Computed properties of Cs2Se5 (C2/m)

This crystal was modelled from Rb2Te5 (C2/m) by replacing Rb by Cs, then replacing Te by Se.

We optimised the atoms and lattice with plane-wave r2SCAN in VASP, keeping the symmetry. For comparison we relaxed it with the hybrid HSE06 (VASP), PBEsol (Quantum ESPRESSO) and the machine-learned potential PET-OMAD-S.

Computing times, on virtual CPUs of a shared Intel Xeon server
Method | k-points | One run
r2SCAN (VASP) | 5×5×5 | not given
r2SCAN (GPAW) | 5×5×5 | 2.4 min on 6 CPUs
PBEsol (Quantum ESPRESSO) | 5×5×5 | not given
revTPSS (VASP) | 5×5×5 | not given
LMBJ (VASP) | 5×5×5 | not given
HSE06 (VASP) | 3×3×3 | not given
PET-OMAD-S | n/a | under 1 s on 1 CPU
One run is the wall time to compute the 7-atom cell from scratch, at fixed geometry with those k-points, plus any analysis of its bands, orbitals and charges, which differs between methods. Semilocal runs correct the energies, forces and stresses of HSE06 (VASP) for a coarse k-mesh, and a single run's time leaves them out.

The HSE06 k-mesh is coarse, which can put its gap about 0.05 eV off.

The crystal is monoclinic, C2/m (No. 12), with a = 11.759 Å, b = 8.819 Å, c = 5.266 Å, β = 115.9°. Its sites are Cs 4i (0.3152, 0, 0.634); Se 2a (0, 0, 0), 8j (0.4283, 0.282, 0.260).

At 0 K, local-orbital PBEsol in the program SIESTA finds no imaginary vibration at the zone centre, though HSE06 finds it unstable, with imaginary vibration at the zone centre (down to 27i cm⁻¹).

Band gap (eV): r2SCAN gives 1.14, HSE06 gives 1.70, PBEsol gives 0.80
Formation energy (eV/atom): r2SCAN gives −0.725, HSE06 gives −0.651, PBEsol gives −0.628, PET-OMAD-S gives −0.634
Volume per atom (Å³): r2SCAN gives 35.10, HSE06 gives 35.62, PBEsol gives 32.61, PET-OMAD-S gives 32.97
Bulk modulus (GPa): r2SCAN gives 16, PBEsol gives 16, PET-OMAD-S gives 12
Harmonic-mean electron mass (m_e): r2SCAN gives 0.471, HSE06 gives 0.482
Shear modulus (GPa): r2SCAN gives 8, PBEsol gives 8, PET-OMAD-S gives 7

In r2SCAN the gap is direct; the valence edge is mainly Se p; the conduction edge is mainly Se p. LDA in the program GPAW disagrees on the harmonic-mean electron mass, giving 0.275 m_e. Local-orbital PBEsol in the program SIESTA disagrees on the harmonic-mean electron mass, giving 0.304 m_e.